Relaxed structures: La2Ir4CuSi3

One point defect at a time was put into La2Ir4CuSi3: Si vacancy (4-fold site); Ir vacancy (site 2 of 3). The perfect cell has 30 atoms. Its lattice was held, and the atoms relaxed.

La2Ir4CuSi3 (P-4m2), relaxed in r2SCAN:
{"group": "P-4m2", "cell": {"a": 4.174, "c": 10.093}, "sites": [["Cu", "1c", 0.5, 0.5, 0.5], ["Ir", "1a", 0, 0, 0], ["Ir", "1b", 0.5, 0.5, 0], ["Ir", "2g", 0, 0.5, 0.3654], ["La", "2g", 0, 0.5, 0.7424], ["Si", "1d", 0, 0, 0.5], ["Si", "2g", 0, 0.5, 0.1247]]}

La2Ir4CuSi3 (P-4m2), relaxed in PBEsol:
{"group": "P-4m2", "cell": {"a": 4.141, "c": 10.057}, "sites": [["Cu", "1c", 0.5, 0.5, 0.5], ["Ir", "1a", 0, 0, 0], ["Ir", "1b", 0.5, 0.5, 0], ["Ir", "2g", 0, 0.5, 0.365], ["La", "2g", 0, 0.5, 0.7427], ["Si", "1d", 0, 0, 0.5], ["Si", "2g", 0, 0.5, 0.1256]]}

A neutral Si vacancy (4-fold site) in La2Ir4CuSi3 (P-4m2), 30-atom cell, relaxed in r2SCAN:
{"group": "C222", "cell": {"a": 5.903, "b": 17.709, "c": 10.093}, "sites": [["Cu", "2c", 0, 0.5, 0.5], ["Cu", "4h", 0, 0.1626, 0.5], ["Ir", "2a", 0, 0, 0], ["Ir", "2b", 0, 0.5, 0], ["Ir", "4g", 0, 0.1676, 0], ["Ir", "4g", 0, 0.3325, 0], ["Ir", "4k", 0.25, 0.25, 0.3682], ["Ir", "8l", 0.231, 0.4118, 0.6448], ["La", "4k", 0.25, 0.25, 0.7427], ["La", "8l", 0.242, 0.0801, 0.2644], ["Si", "4h", 0, 0.3324, 0.5], ["Si", "4k", 0.25, 0.25, 0.1276], ["Si", "8l", 0.2482, 0.4159, 0.8796]]}

A neutral Si vacancy (4-fold site) in La2Ir4CuSi3 (P-4m2), 30-atom cell, relaxed in PBEsol:
{"group": "C222", "cell": {"a": 5.856, "b": 17.568, "c": 10.057}, "sites": [["Cu", "2c", 0, 0.5, 0.5], ["Cu", "4h", 0, 0.1624, 0.5], ["Ir", "2a", 0, 0, 0], ["Ir", "2b", 0, 0.5, 0], ["Ir", "4g", 0, 0.1676, 0], ["Ir", "4g", 0, 0.3323, 0], ["Ir", "4k", 0.25, 0.25, 0.3686], ["Ir", "8l", 0.2339, 0.4129, 0.6438], ["La", "4k", 0.25, 0.25, 0.7422], ["La", "8l", 0.2432, 0.0803, 0.2631], ["Si", "4h", 0, 0.3331, 0.5], ["Si", "4k", 0.25, 0.25, 0.1289], ["Si", "8l", 0.2483, 0.4158, 0.8782]]}

A neutral Ir vacancy (site 2 of 3) in La2Ir4CuSi3 (P-4m2), 30-atom cell, relaxed in r2SCAN:
{"group": "C222", "cell": {"a": 5.903, "b": 17.709, "c": 10.093}, "sites": [["Cu", "2c", 0, 0.5, 0.5], ["Cu", "4h", 0, 0.1596, 0.5], ["Ir", "2a", 0, 0, 0], ["Ir", "4g", 0, 0.1677, 0], ["Ir", "4g", 0, 0.3298, 0], ["Ir", "4k", 0.25, 0.25, 0.3737], ["Ir", "8l", 0.2458, 0.4192, 0.642], ["La", "4k", 0.25, 0.25, 0.7365], ["La", "8l", 0.2479, 0.0839, 0.2485], ["Si", "2d", 0, 0, 0.5], ["Si", "4h", 0, 0.3378, 0.5], ["Si", "4k", 0.25, 0.25, 0.13], ["Si", "8l", 0.2455, 0.4156, 0.8855]]}

A neutral Ir vacancy (site 2 of 3) in La2Ir4CuSi3 (P-4m2), 30-atom cell, relaxed in PBEsol:
{"group": "C222", "cell": {"a": 5.856, "b": 17.568, "c": 10.057}, "sites": [["Cu", "2c", 0, 0.5, 0.5], ["Cu", "4h", 0, 0.159, 0.5], ["Ir", "2a", 0, 0, 0], ["Ir", "4g", 0, 0.1674, 0], ["Ir", "4g", 0, 0.3294, 0], ["Ir", "4k", 0.25, 0.25, 0.3739], ["Ir", "8l", 0.2449, 0.4193, 0.6433], ["La", "4k", 0.25, 0.25, 0.7367], ["La", "8l", 0.2453, 0.0842, 0.249], ["Si", "2d", 0, 0, 0.5], ["Si", "4h", 0, 0.338, 0.5], ["Si", "4k", 0.25, 0.25, 0.1315], ["Si", "8l", 0.2418, 0.4165, 0.8857]]}
